Relaxed structures: InP

In InP, one In atom in 16 was replaced by Ni or Pd. All runs used one cell of 32 atoms, in which the atoms and the lattice relaxed.

InP (Fm-3m), relaxed in N12 (VASP):
{"group": "Fm-3m", "cell": {"a": 5.39}, "sites": [["In", "4a", 0, 0, 0], ["P", "4b", 0, 0, 0.5]]}

Ni substituting for In in InP (Fm-3m), 1 in 16, relaxed in r2SCAN (our DFT code):
{"group": "R3m", "cell": {"a": 15.441, "c": 9.48}, "sites": [["In", "9b", 0.0829, 0.1658, 0.6699], ["In", "9b", 0.1646, 0.0823, 0.3309], ["In", "9b", 0.1738, 0.3476, 0.345], ["In", "18c", 0.001, 0.2481, 0.0035], ["Ni", "3a", 0, 0, 0.996], ["P", "3a", 0, 0, 0.5124], ["P", "9b", 0.0038, 0.5019, 0.497], ["P", "9b", 0.0688, 0.1376, 0.1422], ["P", "9b", 0.1531, 0.0765, 0.8521], ["P", "18c", 0.0842, 0.4164, 0.1598]]}

Ni substituting for In in InP (Fm-3m), 1 in 16, relaxed in PBEsol (our DFT code):
{"group": "R3m", "cell": {"a": 15.342, "c": 9.404}, "sites": [["In", "9b", 0.0832, 0.1665, 0.6686], ["In", "9b", 0.1647, 0.0824, 0.331], ["In", "9b", 0.171, 0.342, 0.3385], ["In", "18c", 0, 0.2484, 0.0016], ["Ni", "3a", 0, 0, 0.9926], ["P", "3a", 0, 0, 0.5062], ["P", "9b", 0.0016, 0.5008, 0.4999], ["P", "9b", 0.0688, 0.1377, 0.1389], ["P", "9b", 0.1472, 0.0736, 0.8542], ["P", "18c", 0.0001, 0.25, 0.4961]]}

Ni substituting for In in InP (Fm-3m), 1 in 16, relaxed in N12 (VASP):
{"group": "R3m", "cell": {"a": 15.144, "c": 9.322}, "sites": [["In", "9b", 0.0836, 0.1672, 0.6706], ["In", "9b", 0.1632, 0.0816, 0.3322], ["In", "9b", 0.1752, 0.3504, 0.343], ["In", "18c", 0.0858, 0.4191, 0.6713], ["Ni", "3a", 0, 0, 0.9881], ["P", "3a", 0, 0, 0.5153], ["P", "9b", 0.0035, 0.5018, 0.5005], ["P", "9b", 0.0672, 0.1344, 0.1399], ["P", "9b", 0.1529, 0.0764, 0.8527], ["P", "18c", 0.0002, 0.2498, 0.4919]]}

Ni substituting for In in InP (Fm-3m), 1 in 16, relaxed in HSE06 (our DFT code):
{"group": "R3m", "cell": {"a": 15.399, "c": 9.48}, "sites": [["In", "9b", 0.083, 0.1661, 0.6708], ["In", "9b", 0.1639, 0.082, 0.3308], ["In", "9b", 0.1751, 0.3502, 0.3453], ["In", "18c", 0.0012, 0.2477, 0.0055], ["Ni", "3a", 0, 0, 0.9948], ["P", "3a", 0, 0, 0.5192], ["P", "9b", 0.0059, 0.5029, 0.4957], ["P", "9b", 0.0674, 0.1349, 0.142], ["P", "9b", 0.1548, 0.0774, 0.8547], ["P", "18c", 0.0848, 0.4167, 0.1558]]}

Pd substituting for In in InP (Fm-3m), 1 in 16, relaxed in r2SCAN (our DFT code):
{"group": "Im-3m", "cell": {"a": 10.931}, "sites": [["In", "6b", 0, 0, 0.5], ["In", "24h", 0, 0.2486, 0.2486], ["P", "8c", 0.25, 0.25, 0.25], ["P", "12d", 0, 0.25, 0.5], ["P", "12e", 0, 0, 0.2293], ["Pd", "2a", 0, 0, 0]]}

Pd substituting for In in InP (Fm-3m), 1 in 16, relaxed in PBEsol (our DFT code):
{"group": "Im-3m", "cell": {"a": 10.86}, "sites": [["In", "6b", 0, 0, 0.5], ["In", "24h", 0, 0.2488, 0.2488], ["P", "8c", 0.25, 0.25, 0.25], ["P", "12d", 0, 0.25, 0.5], ["P", "12e", 0, 0, 0.2269], ["Pd", "2a", 0, 0, 0]]}

Pd substituting for In in InP (Fm-3m), 1 in 16, relaxed in N12 (VASP):
{"group": "Im-3m", "cell": {"a": 10.73}, "sites": [["In", "6b", 0, 0, 0.5], ["In", "24h", 0, 0.2486, 0.2486], ["P", "8c", 0.25, 0.25, 0.25], ["P", "12d", 0, 0.25, 0.5], ["P", "12e", 0, 0, 0.2292], ["Pd", "2a", 0, 0, 0]]}

Pd substituting for In in InP (Fm-3m), 1 in 16, relaxed in HSE06 (our DFT code):
{"group": "Im-3m", "cell": {"a": 10.904}, "sites": [["In", "6b", 0, 0, 0.5], ["In", "24h", 0, 0.2485, 0.2485], ["P", "8c", 0.25, 0.25, 0.25], ["P", "12d", 0, 0.25, 0.5], ["P", "12e", 0, 0, 0.2271], ["Pd", "2a", 0, 0, 0]]}
